Relaxed structures: MgTe

The crystal structure of MgTe was changed from P-3m1 to wurtzite, rocksalt, zinc blende or NiAs type. The composition was held, and the atoms and the lattice relaxed within each structure's symmetry.

MgTe (P-3m1), relaxed in HSE06+D3 (VASP):
{"group": "P-3m1", "cell": {"a": 4.633, "c": 7.11}, "sites": [["Mg", "2d", "1/3", "2/3", 0.1509], ["Te", "2d", "1/3", "2/3", 0.7449]]}

MgTe (P-3m1), relaxed in rev-vdW-DF2 (Quantum ESPRESSO):
{"group": "P-3m1", "cell": {"a": 4.667, "c": 7.067}, "sites": [["Mg", "2d", "1/3", "2/3", 0.1517], ["Te", "2d", "1/3", "2/3", 0.74]]}

MgTe (P63mc), relaxed in HSE06+D3 (VASP):
{"group": "P6_3mc", "cell": {"a": 4.541, "c": 7.415}, "sites": [["Mg", "2b", "1/3", "2/3", 0.0002], ["Te", "2b", "1/3", "2/3", 0.3758]]}

MgTe (P63mc), relaxed in rev-vdW-DF2 (Quantum ESPRESSO):
{"group": "P6_3mc", "cell": {"a": 4.581, "c": 7.478}, "sites": [["Mg", "2b", "1/3", "2/3", 0.0002], ["Te", "2b", "1/3", "2/3", 0.3758]]}

MgTe (P63mc), relaxed in r2SCAN+D3(BJ) (VASP):
{"group": "P6_3mc", "cell": {"a": 4.545, "c": 7.409}, "sites": [["Mg", "2b", "1/3", "2/3", 0], ["Te", "2b", "1/3", "2/3", 0.376]]}

MgTe (Fm-3m), relaxed in HSE06+D3 (VASP):
{"group": "Fm-3m", "cell": {"a": 5.888}, "sites": [["Mg", "4a", 0, 0, 0], ["Te", "4b", 0, 0, 0.5]]}

MgTe (Fm-3m), relaxed in rev-vdW-DF2 (Quantum ESPRESSO):
{"group": "Fm-3m", "cell": {"a": 5.952}, "sites": [["Mg", "4a", 0, 0, 0], ["Te", "4b", 0, 0, 0.5]]}

MgTe (Fm-3m), relaxed in r2SCAN+D3(BJ) (VASP):
{"group": "Fm-3m", "cell": {"a": 5.901}, "sites": [["Mg", "4a", 0, 0, 0], ["Te", "4b", 0, 0, 0.5]]}

MgTe (F-43m), relaxed in HSE06+D3 (VASP):
{"group": "F-43m", "cell": {"a": 6.42}, "sites": [["Mg", "4a", 0, 0, 0], ["Te", "4d", 0.25, 0.25, 0.75]]}

MgTe (F-43m), relaxed in rev-vdW-DF2 (Quantum ESPRESSO):
{"group": "F-43m", "cell": {"a": 6.476}, "sites": [["Mg", "4a", 0, 0, 0], ["Te", "4d", 0.25, 0.25, 0.75]]}

MgTe (F-43m), relaxed in r2SCAN+D3(BJ) (VASP):
{"group": "F-43m", "cell": {"a": 6.422}, "sites": [["Mg", "4a", 0, 0, 0], ["Te", "4d", 0.25, 0.25, 0.75]]}

MgTe (P63/mmc), relaxed in HSE06+D3 (VASP) (doubtful: two programs disagree under rev-vdW-DF2):
{"group": "P6_3/mmc", "cell": {"a": 4.168, "c": 6.78}, "sites": [["Mg", "2a", 0, 0, 0], ["Te", "2c", "1/3", "2/3", 0.25]]}

MgTe (P63/mmc), relaxed in rev-vdW-DF2 (Quantum ESPRESSO) (doubtful: two programs disagree under rev-vdW-DF2):
{"group": "P6_3/mmc", "cell": {"a": 4.212, "c": 6.856}, "sites": [["Mg", "2a", 0, 0, 0], ["Te", "2c", "1/3", "2/3", 0.25]]}

MgTe (P63/mmc), relaxed in r2SCAN+D3(BJ) (VASP) (doubtful: two programs disagree under rev-vdW-DF2):
{"group": "P6_3/mmc", "cell": {"a": 4.175, "c": 6.805}, "sites": [["Mg", "2a", 0, 0, 0], ["Te", "2c", "1/3", "2/3", 0.25]]}
